Relaxed structures from a DFT study of Er on Ga's site in GaN (P63mc)

They can include metastable forms and reference structures, such as a clean host or a free molecule. Learned potentials proposed many of the starting structures, and made any amorphous part.

A periodic cell (ErGa35N36), relaxed in r2SCAN:
72
Lattice="9.5516 0 0 4.7758 8.2719 0 0 0 10.3689" pbc="T T T"
N 4.78 4.595 1.946
N 9.555 7.351 1.942
N 3.184 1.835 1.956
N 6.374 1.835 1.955
N 7.968 4.593 1.956
N 11.144 4.592 1.956
N 6.372 7.357 1.956
N 12.738 7.355 1.955
N 9.554 1.836 2.148
Ga 1.61 0.911 2.649
Ga 4.779 0.914 2.587
Ga 7.947 0.909 2.649
Ga 3.189 3.676 2.586
Ga 6.371 3.676 2.586
Ga 9.556 3.692 2.648
Ga 4.779 6.432 2.586
Ga 7.966 6.434 2.588
Ga 11.143 6.434 2.587
N 4.783 0.918 4.534
N 3.195 3.681 4.535
N 6.372 3.68 4.535
N 4.783 6.433 4.536
N 7.968 6.437 4.537
N 11.147 6.438 4.535
N 1.61 0.916 4.592
N 7.957 0.916 4.591
N 9.559 3.691 4.591
Ga 3.205 1.848 5.182
Ga 6.361 1.847 5.182
Ga 9.559 1.841 5.202
Ga 4.783 4.599 5.184
Ga 7.954 4.605 5.184
Ga 11.163 4.606 5.183
Ga 6.375 7.342 5.184
Ga 12.74 7.341 5.182
Ga 9.558 7.355 5.182
N 3.203 1.848 7.12
N 6.353 1.848 7.12
N 4.78 4.595 7.138
N 7.946 4.603 7.123
N 11.165 4.602 7.121
N 6.37 7.332 7.123
N 12.739 7.329 7.12
N 9.555 7.351 7.134
N 9.554 1.835 7.183
Ga 1.635 0.896 7.736
Ga 7.921 0.893 7.731
Ga 9.556 3.72 7.737
Ga 4.778 0.919 7.775
Ga 3.189 3.676 7.775
Ga 6.371 3.676 7.775
Ga 4.779 6.431 7.775
Ga 7.963 6.432 7.776
Ga 11.147 6.43 7.776
N 7.788 0.819 9.649
N 1.774 0.828 9.653
N 4.782 0.918 9.723
N 3.194 3.68 9.732
N 6.381 3.677 9.732
N 9.565 3.877 9.652
N 4.785 6.443 9.732
N 7.971 6.438 9.722
N 11.147 6.436 9.724
Er 9.55 1.834 10.335
Ga 3.227 1.835 10.367
Ga 6.337 1.832 10.367
Ga 4.786 4.6 10.365
Ga 7.96 4.635 10.367
Ga 11.163 4.631 10.367
Ga 6.405 7.33 10.367
Ga 12.716 7.326 10.367
Ga 9.559 7.355 10.357

A periodic cell (ErGa35N36, charge +2), relaxed in r2SCAN:
72
Lattice="9.5516 0 0 4.7758 8.2719 0 0 0 10.3689" pbc="T T T"
Ga 6.449 1.921 0.193
Ga 12.847 7.383 0.193
N 8.268 1.1 0.357
N 9.177 1.621 1.673
N 3.059 1.801 1.911
N 11.05 4.505 1.91
N 4.706 4.554 1.93
N 7.866 4.577 1.928
N 6.304 7.279 1.927
N 9.5 7.323 1.939
N 6.218 1.831 2.104
N 12.654 7.226 2.104
Ga 1.507 0.809 2.519
Ga 9.414 3.655 2.52
Ga 4.649 0.869 2.62
Ga 3.12 3.639 2.568
Ga 6.28 3.677 2.627
Ga 11.036 6.348 2.618
Ga 4.732 6.356 2.627
Ga 7.92 6.41 2.579
Ga 7.74 0.792 2.711
N 1.538 0.907 4.483
N 9.514 3.637 4.485
N 3.163 3.666 4.511
N 7.946 6.427 4.518
N 4.729 0.887 4.553
N 7.926 0.901 4.65
N 6.329 3.685 4.558
N 4.762 6.398 4.557
N 11.092 6.412 4.551
Ga 3.161 1.84 5.139
Ga 7.92 4.599 5.147
Ga 11.132 4.578 5.139
Ga 6.35 7.318 5.146
Ga 9.558 1.842 5.156
Ga 6.286 1.86 5.151
Ga 4.745 4.579 5.211
Ga 9.521 7.336 5.21
Ga 12.712 7.273 5.15
N 3.249 1.856 7.077
N 6.381 1.867 7.125
N 7.936 4.621 7.079
N 11.193 4.642 7.077
N 6.378 7.318 7.078
N 12.767 7.349 7.124
N 4.783 4.599 7.159
N 9.573 7.364 7.159
Ga 7.98 0.93 7.344
N 9.62 1.877 7.291
Ga 1.756 0.837 7.686
Ga 9.563 3.86 7.686
Ga 4.819 0.927 7.791
Ga 3.19 3.679 7.753
Ga 6.382 3.695 7.788
Ga 4.799 6.436 7.787
Ga 7.976 6.443 7.777
Ga 11.172 6.467 7.792
N 2.011 0.752 9.572
N 9.616 4.125 9.571
N 4.995 0.954 9.745
N 3.183 3.676 9.716
N 6.416 3.684 9.743
N 4.806 6.472 9.742
N 8.009 6.463 9.714
N 11.282 6.606 9.747
Er 9.961 2.075 9.998
Ga 3.38 1.822 10.342
Ga 7.972 4.674 10.346
Ga 11.227 4.774 10.342
Ga 6.44 7.325 10.346
Ga 4.794 4.607 10.355
Ga 9.596 7.379 10.356

A periodic cell (ErGa69N70), relaxed in r2SCAN:
140
Lattice="9.5516 5.5146 -5.1844 3.1839 11.0292 5.1844 11.1435 -2.7573 5.1844" pbc="T T T"
N 7.955 4.594 -3.228
N 11.143 4.597 -3.228
N 9.552 7.354 -3.059
Ga 6.365 3.673 -2.583
Ga 9.55 3.68 -2.591
Ga 7.942 6.424 -2.548
Ga 11.161 6.425 -2.544
N 1.781 0.813 -0.702
N 18.914 3.566 -0.702
N 6.367 3.676 -0.63
N 9.546 3.682 -0.638
N 12.719 3.678 -0.639
N 15.866 3.669 -0.638
N 7.948 6.427 -0.606
N 11.159 6.425 -0.601
N 14.328 6.436 -0.628
N 9.553 9.208 -0.6
N 12.734 9.189 -0.63
N 11.147 11.947 -0.628
Ga 3.248 1.825 0.003
Ga 6.393 1.841 0.013
Ga 9.552 1.845 -0.005
Ga 12.743 1.843 -0.008
Ga 4.776 4.596 0.009
Ga 7.955 4.593 0.015
Ga 11.136 4.589 0.016
Ga 14.301 4.597 0.008
Ga 17.445 4.581 0
Ga 6.363 7.351 0.016
Ga 9.553 7.354 -0.003
Ga 12.74 7.357 0.02
Ga 15.921 7.356 0.008
Ga 7.951 10.107 0.016
Ga 11.15 10.112 0.02
Ga 14.324 10.108 0.01
Ga 12.739 12.867 0.008
N 9.536 1.854 1.941
N 12.755 1.854 1.939
N 4.769 -0.915 1.955
N 3.187 1.838 1.961
N 6.369 1.842 1.966
N 15.921 1.84 1.96
N 1.593 4.599 1.961
N 4.774 4.595 1.962
N 7.954 4.597 1.963
N 11.142 4.593 1.966
N 14.328 4.602 1.957
N 17.507 4.594 1.957
N 6.365 7.348 1.963
N 9.552 7.354 1.954
N 12.74 7.359 1.97
N 15.923 7.358 1.961
N 19.104 7.352 1.956
N 7.957 10.111 1.966
N 11.151 10.112 1.97
N 14.329 10.111 1.963
N 17.508 10.112 1.964
N 9.557 12.866 1.957
N 12.741 12.869 1.961
N 15.919 12.865 1.964
Ga 4.779 0.92 2.604
Ga 7.961 0.92 2.597
Ga 14.329 0.921 2.594
Ga 11.146 0.978 2.565
Ga 3.183 3.677 2.601
Ga 6.366 3.679 2.604
Ga 9.545 3.686 2.602
Ga 12.74 3.686 2.602
Ga 15.915 3.677 2.601
Ga 4.776 6.432 2.604
Ga 7.962 6.436 2.597
Ga 11.143 6.436 2.594
Ga 14.332 6.437 2.598
Ga 17.513 6.432 2.594
Ga 20.696 6.454 2.641
Ga 6.372 9.182 2.602
Ga 9.553 9.19 2.594
Ga 12.742 9.195 2.612
Ga 15.917 9.195 2.607
Ga 19.103 9.19 2.595
Ga 7.97 11.948 2.602
Ga 14.329 11.946 2.607
Ga 11.148 11.952 2.598
Ga 17.515 11.951 2.596
Ga 15.918 14.707 2.595
N 11.146 1.134 4.483
N 11.145 6.44 4.545
N 14.337 6.443 4.545
N 17.514 6.425 4.546
N 9.559 9.188 4.545
N 19.097 9.175 4.545
N 17.51 11.947 4.543
N 20.663 11.905 4.547
N 11.157 11.951 4.546
N 7.964 0.916 4.553
N 14.325 0.917 4.552
N 6.365 3.678 4.556
N 9.533 3.719 4.551
N 12.758 3.724 4.551
N 15.919 3.675 4.554
N 4.777 6.429 4.556
N 7.965 6.436 4.55
N 3.184 9.195 4.553
N 6.397 9.152 4.551
N 12.744 9.195 4.567
N 15.917 9.195 4.564
N 8.013 11.943 4.551
N 14.331 11.943 4.564
Er 11.142 -0.922 5.135
Ga 9.533 1.897 5.184
Ga 12.756 1.9 5.187
Ga 7.948 4.611 5.195
Ga 11.145 4.606 5.186
Ga 14.343 4.616 5.198
Ga 6.375 7.335 5.195
Ga 12.739 7.347 5.179
Ga 15.925 7.35 5.179
Ga 9.556 7.355 5.188
Ga 4.818 10.065 5.185
Ga 7.97 10.106 5.186
Ga 11.14 10.116 5.179
Ga 14.33 10.111 5.225
Ga 17.519 10.114 5.177
Ga 20.684 10.087 5.192
Ga 22.241 12.817 5.185
Ga 19.095 12.863 5.189
N 11.143 4.589 7.139
N 12.732 7.33 7.124
N 15.924 7.332 7.125
N 9.554 7.354 7.141
N 11.122 10.119 7.124
N 17.534 10.119 7.123
N 14.331 4.596 7.15
N 14.327 10.111 7.207
Ga 12.684 9.162 7.749
Ga 15.971 9.165 7.749
Ga 12.737 3.68 7.788
Ga 11.138 6.424 7.781
Ga 14.329 6.436 7.781
Ga 9.54 9.192 7.781

A periodic cell (ErGa35N36), relaxed in HSE06:
72
Lattice="9.5516 0 0 4.7758 8.2719 0 0 0 10.3689" pbc="T T T"
N 4.78 4.595 1.946
N 9.555 7.351 1.942
N 3.184 1.835 1.956
N 6.374 1.835 1.955
N 7.968 4.593 1.956
N 11.144 4.592 1.956
N 6.372 7.357 1.956
N 12.738 7.355 1.955
N 9.554 1.836 2.148
Ga 1.61 0.911 2.649
Ga 4.779 0.914 2.587
Ga 7.947 0.909 2.649
Ga 3.189 3.676 2.586
Ga 6.371 3.676 2.586
Ga 9.556 3.692 2.648
Ga 4.779 6.432 2.586
Ga 7.966 6.434 2.588
Ga 11.143 6.434 2.587
N 4.783 0.918 4.534
N 3.195 3.681 4.535
N 6.372 3.68 4.535
N 4.783 6.433 4.536
N 7.968 6.437 4.537
N 11.147 6.438 4.535
N 1.61 0.916 4.592
N 7.957 0.916 4.591
N 9.559 3.691 4.591
Ga 3.205 1.848 5.182
Ga 6.361 1.847 5.182
Ga 9.559 1.841 5.202
Ga 4.783 4.599 5.184
Ga 7.954 4.605 5.184
Ga 11.163 4.606 5.183
Ga 6.375 7.342 5.184
Ga 12.74 7.341 5.182
Ga 9.558 7.355 5.182
N 3.203 1.848 7.12
N 6.353 1.848 7.12
N 4.78 4.595 7.138
N 7.946 4.603 7.123
N 11.165 4.602 7.121
N 6.37 7.332 7.123
N 12.739 7.329 7.12
N 9.555 7.351 7.134
N 9.554 1.835 7.183
Ga 1.635 0.896 7.736
Ga 7.921 0.893 7.731
Ga 9.556 3.72 7.737
Ga 4.778 0.919 7.775
Ga 3.189 3.676 7.775
Ga 6.371 3.676 7.775
Ga 4.779 6.431 7.775
Ga 7.963 6.432 7.776
Ga 11.147 6.43 7.776
N 7.788 0.819 9.649
N 1.774 0.828 9.653
N 4.782 0.918 9.723
N 3.194 3.68 9.732
N 6.381 3.677 9.732
N 9.565 3.877 9.652
N 4.785 6.443 9.732
N 7.971 6.438 9.722
N 11.147 6.436 9.724
Er 9.55 1.834 10.335
Ga 3.227 1.835 10.367
Ga 6.337 1.832 10.367
Ga 4.786 4.6 10.365
Ga 7.96 4.635 10.367
Ga 11.163 4.631 10.367
Ga 6.405 7.33 10.367
Ga 12.716 7.326 10.367
Ga 9.559 7.355 10.357

A periodic cell (ErGa35N36, charge +2), relaxed in HSE06:
72
Lattice="9.5516 0 0 4.7758 8.2719 0 0 0 10.3689" pbc="T T T"
Ga 6.439 1.925 0.2
Ga 12.845 7.372 0.2
N 8.249 1.088 0.371
N 9.167 1.615 1.684
N 3.06 1.798 1.913
N 11.048 4.507 1.912
N 4.705 4.554 1.927
N 7.868 4.577 1.931
N 6.306 7.282 1.93
N 9.501 7.323 1.937
N 6.218 1.832 2.11
N 12.656 7.225 2.11
Ga 1.515 0.806 2.525
Ga 9.416 3.665 2.525
Ga 4.651 0.867 2.619
Ga 3.119 3.639 2.562
Ga 6.279 3.681 2.625
Ga 4.735 6.354 2.625
Ga 7.922 6.412 2.576
Ga 11.037 6.35 2.618
Ga 7.735 0.789 2.721
N 1.538 0.907 4.485
N 9.514 3.638 4.486
N 3.163 3.666 4.507
N 7.945 6.427 4.517
N 4.728 0.888 4.552
N 6.328 3.684 4.556
N 4.762 6.397 4.556
N 11.092 6.41 4.551
N 7.93 0.903 4.659
Ga 3.163 1.841 5.138
Ga 6.285 1.86 5.149
Ga 7.917 4.599 5.147
Ga 11.134 4.578 5.139
Ga 6.349 7.316 5.146
Ga 12.711 7.272 5.149
Ga 9.56 1.844 5.159
Ga 4.744 4.578 5.209
Ga 9.521 7.336 5.205
N 3.252 1.857 7.077
N 6.382 1.867 7.123
N 7.934 4.622 7.079
N 11.195 4.644 7.077
N 6.378 7.317 7.079
N 12.768 7.35 7.123
N 4.784 4.599 7.158
N 9.573 7.364 7.156
Ga 7.982 0.932 7.331
N 9.62 1.877 7.292
Ga 1.757 0.838 7.68
Ga 9.564 3.86 7.68
Ga 4.822 0.927 7.788
Ga 3.192 3.68 7.754
Ga 6.381 3.694 7.787
Ga 4.798 6.436 7.787
Ga 7.977 6.444 7.774
Ga 11.174 6.468 7.789
N 2.018 0.745 9.569
N 9.613 4.135 9.568
N 4.995 0.955 9.743
N 3.185 3.677 9.717
N 6.416 3.683 9.743
N 4.805 6.473 9.742
N 8.014 6.466 9.712
N 11.283 6.606 9.744
Er 9.957 2.074 9.991
Ga 3.381 1.824 10.343
Ga 7.967 4.679 10.348
Ga 11.229 4.774 10.342
Ga 6.442 7.319 10.348
Ga 4.794 4.607 10.353
Ga 9.6 7.381 10.356

A periodic cell (ErGa35N36), relaxed in DD-RSH-CAM:
72
Lattice="9.5516 0 0 4.7758 8.2719 0 0 0 10.3689" pbc="T T T"
N 4.78 4.595 1.944
N 9.554 7.351 1.944
N 3.182 1.835 1.955
N 6.375 1.834 1.955
N 7.968 4.591 1.955
N 11.143 4.59 1.956
N 6.371 7.357 1.955
N 12.739 7.356 1.955
N 9.553 1.836 2.158
Ga 4.778 0.916 2.586
Ga 3.189 3.676 2.585
Ga 6.371 3.676 2.585
Ga 4.78 6.432 2.585
Ga 7.965 6.434 2.587
Ga 11.144 6.433 2.586
Ga 1.611 0.91 2.654
Ga 7.946 0.909 2.655
Ga 9.555 3.693 2.655
N 4.784 0.918 4.535
N 3.197 3.682 4.535
N 6.374 3.682 4.536
N 4.785 6.433 4.536
N 7.972 6.439 4.536
N 11.149 6.439 4.535
N 1.612 0.916 4.596
N 7.955 0.915 4.598
N 9.561 3.693 4.598
Ga 3.206 1.849 5.181
Ga 6.36 1.849 5.181
Ga 9.559 1.841 5.203
Ga 4.785 4.599 5.181
Ga 7.955 4.608 5.182
Ga 11.165 4.607 5.182
Ga 6.378 7.341 5.182
Ga 12.742 7.338 5.181
Ga 9.56 7.356 5.182
N 6.35 1.849 7.12
N 3.207 1.85 7.119
N 4.78 4.595 7.137
N 7.944 4.604 7.122
N 11.168 4.604 7.121
N 6.37 7.329 7.122
N 12.739 7.327 7.12
N 9.555 7.351 7.136
N 9.553 1.835 7.191
Ga 1.641 0.894 7.729
Ga 7.915 0.89 7.727
Ga 9.557 3.726 7.731
Ga 4.778 0.919 7.776
Ga 3.191 3.677 7.775
Ga 6.369 3.676 7.775
Ga 4.779 6.431 7.774
Ga 7.963 6.432 7.776
Ga 11.146 6.431 7.777
N 1.773 0.826 9.648
N 7.789 0.819 9.647
N 9.563 3.877 9.649
N 4.78 0.917 9.725
N 3.191 3.679 9.734
N 6.382 3.675 9.734
N 4.783 6.445 9.734
N 7.971 6.438 9.723
N 11.146 6.435 9.725
Er 9.549 1.832 10.338
Ga 3.226 1.831 10.363
Ga 6.334 1.827 10.364
Ga 4.786 4.6 10.362
Ga 7.96 4.638 10.363
Ga 11.159 4.633 10.364
Ga 6.407 7.33 10.363
Ga 12.71 7.326 10.364
Ga 9.558 7.354 10.356

A periodic cell (ErGa35N36, charge +2), relaxed in DD-RSH-CAM:
72
Lattice="9.5516 0 0 4.7758 8.2719 0 0 0 10.3689" pbc="T T T"
Ga 6.439 1.925 0.206
Ga 12.845 7.372 0.206
N 8.245 1.085 0.38
N 9.173 1.619 1.688
N 3.06 1.798 1.913
N 11.048 4.507 1.913
N 4.706 4.555 1.927
N 7.869 4.579 1.931
N 6.308 7.281 1.931
N 9.504 7.325 1.939
N 6.216 1.835 2.116
N 12.658 7.222 2.116
Ga 1.521 0.803 2.528
Ga 9.417 3.672 2.528
Ga 4.652 0.87 2.619
Ga 3.12 3.639 2.562
Ga 6.28 3.683 2.626
Ga 4.738 6.354 2.626
Ga 7.924 6.413 2.576
Ga 11.039 6.35 2.619
Ga 7.742 0.793 2.71
N 1.543 0.907 4.487
N 9.515 3.642 4.489
N 3.165 3.667 4.508
N 7.948 6.428 4.518
N 4.729 0.886 4.553
N 6.328 3.688 4.557
N 4.765 6.396 4.557
N 11.09 6.412 4.552
N 7.929 0.902 4.659
Ga 3.166 1.841 5.138
Ga 9.562 1.845 5.147
Ga 6.284 1.862 5.143
Ga 7.916 4.602 5.148
Ga 11.136 4.581 5.139
Ga 6.35 7.314 5.148
Ga 12.713 7.269 5.142
Ga 4.745 4.579 5.211
Ga 9.521 7.337 5.208
N 3.252 1.858 7.078
N 6.378 1.868 7.118
N 7.933 4.623 7.081
N 11.196 4.644 7.078
N 6.378 7.315 7.081
N 12.766 7.346 7.117
N 4.784 4.599 7.162
N 9.573 7.364 7.161
Ga 7.979 0.93 7.303
N 9.618 1.876 7.282
Ga 1.755 0.839 7.674
Ga 9.564 3.859 7.675
Ga 4.822 0.928 7.79
Ga 3.192 3.68 7.755
Ga 6.382 3.692 7.787
Ga 4.796 6.438 7.786
Ga 7.977 6.444 7.777
Ga 11.175 6.469 7.791
N 2.01 0.75 9.566
N 9.613 4.126 9.566
N 4.995 0.956 9.748
N 3.183 3.676 9.72
N 6.416 3.682 9.746
N 4.804 6.473 9.745
N 8.012 6.465 9.716
N 11.284 6.605 9.749
Er 9.938 2.062 9.987
Ga 3.376 1.821 10.34
Ga 7.97 4.677 10.346
Ga 11.224 4.772 10.34
Ga 6.441 7.322 10.346
Ga 4.793 4.606 10.351
Ga 9.599 7.381 10.356
